Relaxed structures: CuS2C2O6F6

A uniaxial stress strained CuS2C2O6F6 along [010]. Positive strain is tensile. The atoms and the rest of the lattice relaxed, so that the only stress is the imposed one.

CuS2C2O6F6 (P-1), spin-polarized, relaxed in r2SCAN+D3(BJ) (VASP):
{"group": "P-1", "cell": {"a": 4.729, "b": 4.872, "c": 10.524, "alpha": 87.87, "beta": 77.45, "gamma": 61.92}, "sites": [["C", "2i", 0.4454, 0.7928, 0.3354], ["Cu", "1a", 0, 0, 0], ["F", "2i", 0.1602, 0.7893, 0.3827], ["F", "2i", 0.3164, 0.4358, 0.6162], ["F", "2i", 0.4148, 0.0686, 0.3706], ["O", "2i", 0.1413, 0.2562, 0.8816], ["O", "2i", 0.276, 0.9913, 0.1172], ["O", "2i", 0.4167, 0.5742, 0.869], ["S", "2i", 0.4485, 0.2727, 0.8439]]}

CuS2C2O6F6 (P-1), spin-polarized, relaxed in rev-vdW-DF2 (VASP):
{"group": "P-1", "cell": {"a": 4.749, "b": 4.908, "c": 10.675, "alpha": 87.64, "beta": 77.7, "gamma": 62.01}, "sites": [["C", "2i", 0.4473, 0.7942, 0.3342], ["Cu", "1a", 0, 0, 0], ["F", "2i", 0.1606, 0.7937, 0.381], ["F", "2i", 0.3151, 0.4359, 0.6176], ["F", "2i", 0.4217, 0.0679, 0.3678], ["O", "2i", 0.1383, 0.2579, 0.8819], ["O", "2i", 0.2755, 0.9963, 0.1165], ["O", "2i", 0.4215, 0.5715, 0.8686], ["S", "2i", 0.449, 0.2714, 0.8444]]}

CuS2C2O6F6 (P-1), -0.5% uniaxial strain along [010], spin-polarized, relaxed in r2SCAN+D3(BJ) (VASP):
{"group": "P-1", "cell": {"a": 4.727, "b": 4.847, "c": 10.53, "alpha": 87.95, "beta": 77.61, "gamma": 62.02}, "sites": [["C", "2i", 0.4463, 0.7932, 0.3353], ["Cu", "1a", 0, 0, 0], ["F", "2i", 0.1612, 0.7898, 0.3823], ["F", "2i", 0.3159, 0.4366, 0.6163], ["F", "2i", 0.4167, 0.0699, 0.3705], ["O", "2i", 0.1412, 0.2563, 0.8813], ["O", "2i", 0.2763, 0.9927, 0.1172], ["O", "2i", 0.4175, 0.5751, 0.869], ["S", "2i", 0.4485, 0.2724, 0.8438]]}

CuS2C2O6F6 (P-1), -0.5% uniaxial strain along [010], spin-polarized, relaxed in rev-vdW-DF2 (VASP):
{"group": "P-1", "cell": {"a": 4.748, "b": 4.884, "c": 10.68, "alpha": 87.69, "beta": 77.81, "gamma": 62.12}, "sites": [["C", "2i", 0.4478, 0.7941, 0.3341], ["Cu", "1a", 0, 0, 0], ["F", "2i", 0.1614, 0.7932, 0.3809], ["F", "2i", 0.3146, 0.4371, 0.6178], ["F", "2i", 0.4227, 0.0687, 0.3679], ["O", "2i", 0.1387, 0.2579, 0.8817], ["O", "2i", 0.2755, 0.9974, 0.1167], ["O", "2i", 0.4225, 0.5725, 0.8686], ["S", "2i", 0.4495, 0.2712, 0.8443]]}

CuS2C2O6F6 (P-1), -1% uniaxial strain along [010], spin-polarized, relaxed in r2SCAN+D3(BJ) (VASP):
{"group": "P-1", "cell": {"a": 4.726, "b": 4.822, "c": 10.54, "alpha": 87.98, "beta": 77.64, "gamma": 62.14}, "sites": [["C", "2i", 0.4459, 0.7933, 0.3352], ["Cu", "1a", 0, 0, 0], ["F", "2i", 0.1608, 0.7897, 0.3821], ["F", "2i", 0.3166, 0.4376, 0.6165], ["F", "2i", 0.4169, 0.0709, 0.3706], ["O", "2i", 0.1419, 0.2562, 0.8811], ["O", "2i", 0.2758, 0.994, 0.1173], ["O", "2i", 0.4191, 0.5758, 0.869], ["S", "2i", 0.4495, 0.272, 0.8437]]}

CuS2C2O6F6 (P-1), -1% uniaxial strain along [010], spin-polarized, relaxed in rev-vdW-DF2 (VASP):
{"group": "P-1", "cell": {"a": 4.748, "b": 4.859, "c": 10.689, "alpha": 87.73, "beta": 77.85, "gamma": 62.23}, "sites": [["C", "2i", 0.4474, 0.7939, 0.3341], ["Cu", "1a", 0, 0, 0], ["F", "2i", 0.1612, 0.7926, 0.3808], ["F", "2i", 0.3152, 0.4382, 0.618], ["F", "2i", 0.4226, 0.0697, 0.3681], ["O", "2i", 0.1395, 0.2579, 0.8814], ["O", "2i", 0.2751, 0.9985, 0.1168], ["O", "2i", 0.4238, 0.5736, 0.8687], ["S", "2i", 0.4504, 0.271, 0.8442]]}

CuS2C2O6F6 (P-1), -1.5% uniaxial strain along [010], spin-polarized, relaxed in r2SCAN+D3(BJ) (VASP):
{"group": "P-1", "cell": {"a": 4.725, "b": 4.798, "c": 10.549, "alpha": 88.01, "beta": 77.67, "gamma": 62.25}, "sites": [["C", "2i", 0.4455, 0.7933, 0.3351], ["Cu", "1a", 0, 0, 0], ["F", "2i", 0.1605, 0.7896, 0.382], ["F", "2i", 0.3172, 0.4387, 0.6168], ["F", "2i", 0.4172, 0.072, 0.3707], ["O", "2i", 0.1426, 0.2562, 0.8809], ["O", "2i", 0.2754, 0.9954, 0.1175], ["O", "2i", 0.4206, 0.5767, 0.869], ["S", "2i", 0.4505, 0.2716, 0.8436]]}

CuS2C2O6F6 (P-1), -1.5% uniaxial strain along [010], spin-polarized, relaxed in rev-vdW-DF2 (VASP):
{"group": "P-1", "cell": {"a": 4.747, "b": 4.834, "c": 10.697, "alpha": 87.76, "beta": 77.88, "gamma": 62.35}, "sites": [["C", "2i", 0.447, 0.7938, 0.334], ["Cu", "1a", 0, 0, 0], ["F", "2i", 0.1611, 0.792, 0.3807], ["F", "2i", 0.3158, 0.4393, 0.6182], ["F", "2i", 0.4225, 0.0706, 0.3682], ["O", "2i", 0.1403, 0.2578, 0.8812], ["O", "2i", 0.2747, 0.9997, 0.1169], ["O", "2i", 0.4252, 0.5746, 0.8687], ["S", "2i", 0.4513, 0.2708, 0.8441]]}

CuS2C2O6F6 (P-1), -1.5% uniaxial strain along [010], other dimensions held, spin-polarized, relaxed in r2SCAN+D3(BJ) (VASP):
{"group": "P-1", "cell": {"a": 4.713, "b": 4.798, "c": 10.526, "alpha": 87.9, "beta": 77.48, "gamma": 62.27}, "sites": [["C", "2i", 0.4439, 0.7923, 0.3358], ["Cu", "1a", 0, 0, 0], ["F", "2i", 0.1584, 0.7877, 0.3831], ["F", "2i", 0.3177, 0.4393, 0.6162], ["F", "2i", 0.4146, 0.0713, 0.3713], ["O", "2i", 0.1422, 0.2577, 0.881], ["O", "2i", 0.2744, 0.9953, 0.1179], ["O", "2i", 0.4225, 0.577, 0.8686], ["S", "2i", 0.4515, 0.2724, 0.8433]]}

CuS2C2O6F6 (P-1), -1.5% uniaxial strain along [010], other dimensions held, spin-polarized, relaxed in rev-vdW-DF2 (VASP):
{"group": "P-1", "cell": {"a": 4.733, "b": 4.834, "c": 10.674, "alpha": 87.67, "beta": 77.64, "gamma": 62.37}, "sites": [["C", "2i", 0.4455, 0.7938, 0.3348], ["Cu", "1a", 0, 0, 0], ["F", "2i", 0.1585, 0.7918, 0.382], ["F", "2i", 0.3166, 0.439, 0.6175], ["F", "2i", 0.4207, 0.0708, 0.3687], ["O", "2i", 0.1392, 0.2598, 0.8814], ["O", "2i", 0.2739, 0.9994, 0.1173], ["O", "2i", 0.427, 0.5749, 0.868], ["S", "2i", 0.4521, 0.2715, 0.8437]]}
